Relaxed structures: HfZrC2O8

In HfZrC2O8 at 1.5 GPa, every Zr atom was replaced by Ti or Sn. Each began in the structure of HfZrC2O8, and the atoms and the lattice relaxed at 1.5 GPa within its symmetry.

HfTiC2O8 (I-4m2), at 1.5 GPa, relaxed in PBEsol (GPAW):
{"group": "I-4m2", "cell": {"a": 6.275, "c": 5.324}, "sites": [["C", "2b", 0, 0, 0.5], ["C", "2d", 0, 0.5, 0.75], ["Hf", "2c", 0, 0.5, 0.25], ["O", "8i", 0, 0.1684, 0.331], ["O", "8i", 0, 0.3249, 0.9126], ["Ti", "2a", 0, 0, 0]]}

HfSnC2O8 (I-4m2), at 1.5 GPa, relaxed in PBEsol (GPAW):
{"group": "I-4m2", "cell": {"a": 6.413, "c": 5.389}, "sites": [["C", "2b", 0, 0, 0.5], ["C", "2d", 0, 0.5, 0.75], ["Hf", "2c", 0, 0.5, 0.25], ["O", "8i", 0, 0.1699, 0.3356], ["O", "8i", 0, 0.3312, 0.914], ["Sn", "2a", 0, 0, 0]]}
